Relaxed structures: KLaTi2O6

The K and La atoms of KLaTi2O6 were arranged in different patterns on the sites that they share. All patterns used one cell of 20 atoms with 4 of these sites, and the atoms and the lattice relaxed.

KLaTi2O6 (Pmm2), relaxed in BLYP (SIESTA):
{"group": "Pmm2", "cell": {"a": 3.959, "b": 7.921, "c": 4.12}, "sites": [["K", "1d", 0.5, 0.5, 0.4104], ["La", "1c", 0.5, 0, 0.3837], ["O", "1a", 0, 0, 0.9703], ["O", "1b", 0, 0.5, 0.9284], ["O", "2g", 0, 0.2286, 0.4526], ["O", "2h", 0.5, 0.2315, 0.944], ["Ti", "2g", 0, 0.2566, 0.897]]}

KLaTi2O6 (Fm-3m), relaxed in PBEsol (VASP):
{"group": "Fm-3m", "cell": {"a": 7.773}, "sites": [["K", "4b", 0, 0, 0.5], ["La", "4a", 0, 0, 0], ["O", "24d", 0, 0.25, 0.25], ["Ti", "8c", 0.25, 0.25, 0.25]]}

KLaTi2O6 (Fm-3m), relaxed in BLYP (SIESTA):
{"group": "Fm-3m", "cell": {"a": 7.946}, "sites": [["K", "4a", 0, 0, 0], ["La", "4b", 0, 0, 0.5], ["O", "24d", 0, 0.25, 0.25], ["Ti", "8c", 0.25, 0.25, 0.25]]}

KLaTi2O6 (P4/mmm), relaxed in PBEsol (VASP):
{"group": "P4/mmm", "cell": {"a": 5.521, "c": 3.873}, "sites": [["K", "1b", 0, 0, 0.5], ["La", "1d", 0.5, 0.5, 0.5], ["O", "2e", 0, 0.5, 0.5], ["O", "4j", 0.264, 0.264, 0], ["Ti", "2f", 0, 0.5, 0]]}

KLaTi2O6 (P4/mmm), relaxed in BLYP (SIESTA):
{"group": "P4/mmm", "cell": {"a": 5.648, "c": 3.96}, "sites": [["K", "1b", 0, 0, 0.5], ["La", "1d", 0.5, 0.5, 0.5], ["O", "2e", 0, 0.5, 0.5], ["O", "4j", 0.2637, 0.2637, 0], ["Ti", "2f", 0, 0.5, 0]]}
